Hf2ZrIn (P4/mmm)

This crystal was built from Sc2ZrIn (P4/mmm) by replacing Sc by Hf.

The geometry is from r2SCAN (our DFT code, 500 eV cutoff) under symmetry constraints. Single-point runs followed with RPA@r2SCAN (VASP). Values from the hybrid HSE06 (our DFT code) and PBEsol (our DFT code) follow a separate relaxation.

Computing times, on virtual CPUs of a shared AMD EPYC server
Method | k-points | One run
r2SCAN (our DFT code) | 11×11×4 | 38 s on 1 CPU
r2SCAN (VASP) | 11×11×4 | not given
PBEsol (our DFT code) | 11×11×4 | 22 s on 1 CPU
revTPSS (VASP) | 11×11×4 | not given
TM (VASP) | 11×11×4 | not given
HISS (our DFT code) | 9×9×3 | 51 s on 2 CPUs
HSE06 (our DFT code) | 9×9×3 | 46 s on 2 CPUs
RPA@r2SCAN (VASP) | n/a | not given
One run is the wall time to compute the 4-atom cell from scratch, at fixed geometry with those k-points, plus any analysis of its bands, orbitals and charges, which differs between methods. The RPA's time for a cell covers about twenty starts of its program, on the primitive cell and several k-meshes, which count as one run.

The RPA's numerical error is about 5 meV per atom in a crystal with a clear gap and 15 in one without, or at times three times that, so it doesn't resolve smaller differences. HSE06 tends to make a metal's bands too wide and its moments too large, so a GGA is often nearer to measurement. The density of states is a broadened average over interpolated bands, and can be 20% or more from the value at the Fermi level itself.

The crystal is tetragonal (P4/mmm). Its primitive cell in extended XYZ format, in Å:
4
Lattice="3.1351 0 0 0 3.1351 0 0 0 9.1112" pbc="T T T"
Hf 0 0 2.271
Hf 0 0 6.84
Zr 1.568 1.568 0
In 1.568 1.568 4.556

Property | Method and value
Formation energy (eV/atom) | r2SCAN gives −0.140, HSE06 gives −0.131, PBEsol gives −0.127, RPA@r2SCAN gives −0.113
Volume per atom (Å³) | r2SCAN gives 22.39, HSE06 gives 22.68, PBEsol gives 21.68
Bulk modulus (GPa) | HSE06 gives 97, PBEsol gives 106
Density of states at E_F (states/eV per atom) | r2SCAN gives 0.82, HSE06 gives 0.63, PBEsol gives 0.83
Shear modulus (GPa) | PBEsol gives 48
Debye temperature from elasticity (K) | PBEsol gives 251
Highest phonon at Γ (cm⁻¹) | r2SCAN gives 170, HSE06 gives 173, PBEsol gives 179

It has no band gap in r2SCAN. It has none in HISS or HSE06 either. The machine-learned potential SevenNet-0 has no result, as it relaxes the parent to another structure.

At 0 K, r2SCAN finds no imaginary vibration at the zone centre.